Crystal record: Pd5Ni4 (C2/m)

This crystal was derived from Pt5Ni4 (C2/m) by replacing Pt by Pd.

Structure relaxed by PBEsol in the program VASP. Relaxed separately: the machine-learned potential PET-OMat-S.

Computing times, on virtual CPUs of a shared Intel Xeon server
Method | k-points | One run
PBEsol (VASP) | 9×9×4 | not given
PET-OMat-S | n/a | under 1 s on 1 CPU
PBEsol+DMFT (w2dynamics) | 10×10×10 | 27 min on 16 CPUs
One run is the wall time to compute the 9-atom cell from scratch, at fixed geometry with those k-points, plus any analysis of its bands, orbitals and charges, which differs between methods. DMFT's k-points and times are for primitive cells, which can have fewer atoms, and one run covers its bands and all the iterations of its loop.

In a related crystal, the spin moment per atom still moved on a denser k-mesh. The density of states is a broadened average over interpolated bands, and can be 20% or more from the value at the Fermi level itself. Bulk Pd5Ni4 was computed with parallel spins. At its relaxed geometry under PBEsol, one antiparallel start ends about 80 meV per magnetic atom higher, and no other order was tried.

data_Pd5Ni4
_symmetry_space_group_name_H-M 'C2/m'
_symmetry_Int_Tables_number 12
_cell_length_a 8.343
_cell_length_b 3.692
_cell_length_c 7.917
_cell_angle_alpha 90
_cell_angle_beta 108.39
_cell_angle_gamma 90
loop_
_atom_site_label
_atom_site_fract_x
_atom_site_fract_y
_atom_site_fract_z
Ni1 0.3328 0 0.1101
Ni2 0.335 0 0.4448
Pd1 0 0 0
Pd2 0.0057 0 0.3383
Pd3 0.6759 0 0.2248

Property | PBEsol | PET-OMat-S
Formation energy (eV/atom) | 0.044 | 0.026
Spin moment per atom (μB) | 0.50 | n/a
Volume per atom (Å³) | 12.86 | 13.45
Bulk modulus (GPa) | n/a | 174
Density of states at E_F (states/eV per atom) | 1.60 | n/a

It has no band gap in PBEsol, and the states at the Fermi level are mainly Ni d and Pd d. Dynamical mean-field theory (PBEsol+DMFT in w2dynamics; U = 8.5 eV and J = 0.93 eV on Ni d; U = 5.1 eV and J = 0.7 eV on Pd d) describes the paramagnet at 600 K. Such results depend on U and J. The paramagnet is a Fermi liquid. It has a mass enhancement of 2.5 and no large unscreened d moment.

At 0 K, PET-OMat-S finds no imaginary vibration in a supercell of 72 atoms. In PBEsol it is unstable against its elements.